Monoclinic Hg6TeS2Se3 from first principles

Hg6TeS2Se3 was derived from Pb2SSe (Cm; itself made from PbS by substitution) by replacing 33.3% of the S by Te in an ordered pattern, then replacing Pb by Hg.

We optimised the atoms and lattice with plane-wave PBE in VASP, keeping the symmetry. For comparison we relaxed it with the machine-learned potential PET-OMAD-S.

Computing times, on virtual CPUs of a shared server
Method | k-points | One run
PBE (VASP) | 8×8×4 | 3.3 min on 12 CPUs
r2SCAN (VASP) | 8×8×4 | 9.6 min on 8 CPUs
PET-OMAD-S | n/a | under 1 s on 1 CPU
One run is the wall time to compute the 12-atom cell from scratch, at fixed geometry with those k-points, plus any analysis of its bands, orbitals and charges, which differs between methods.

An atom moved by 2.3 Å as the cell relaxed, so its bonds may not be those that it was built with. The cell's proportions changed by 111% as it relaxed. A machine-learned potential finds that this structure, once disturbed, distorts and gains at least 35 meV per atom. The density of states is a broadened average over interpolated bands, and can be 20% or more from the value at the Fermi level itself. The formation energy's elemental references include the S8 molecule.

The crystal is monoclinic (Cm). Its primitive cell in extended XYZ format, in Å:
12
Lattice="0 -4.2811 0 -11.1903 2.1405 -2.7308 1.9225 0 -7.3008" pbc="T T T"
Te -6.824 0 -8.713
S 0.167 0 -5.034
S -5.684 0 -4.039
Se -2.059 -2.141 -1.754
Se -3.278 -2.141 -6.582
Se -9.696 -2.141 -4.434
Hg -0.567 0 -7.422
Hg -8.544 -2.141 -8.186
Hg 0.659 -2.141 -3.095
Hg -5.071 0 -6.578
Hg -7.086 -2.141 -4.127
Hg -3.029 -2.141 -4.089

Property | Method and value
Formation energy (eV/atom) | PBE gives −0.059, PET-OMAD-S gives −0.079
Volume per atom (Å³) | PBE gives 31.02, PET-OMAD-S gives 27.64
Density of states within 0.4 eV of E_F (states/eV per atom) | PBE gives 0.07

It has no band gap in PBE. In GPAW, PBE gives a formation energy of −0.102 eV/atom. Local-orbital PBEsol in the program SIESTA has no result, as its relaxation didn't settle in 14 steps.

At 0 K, PET-OMAD-S finds a vibration that is very soft or unstable.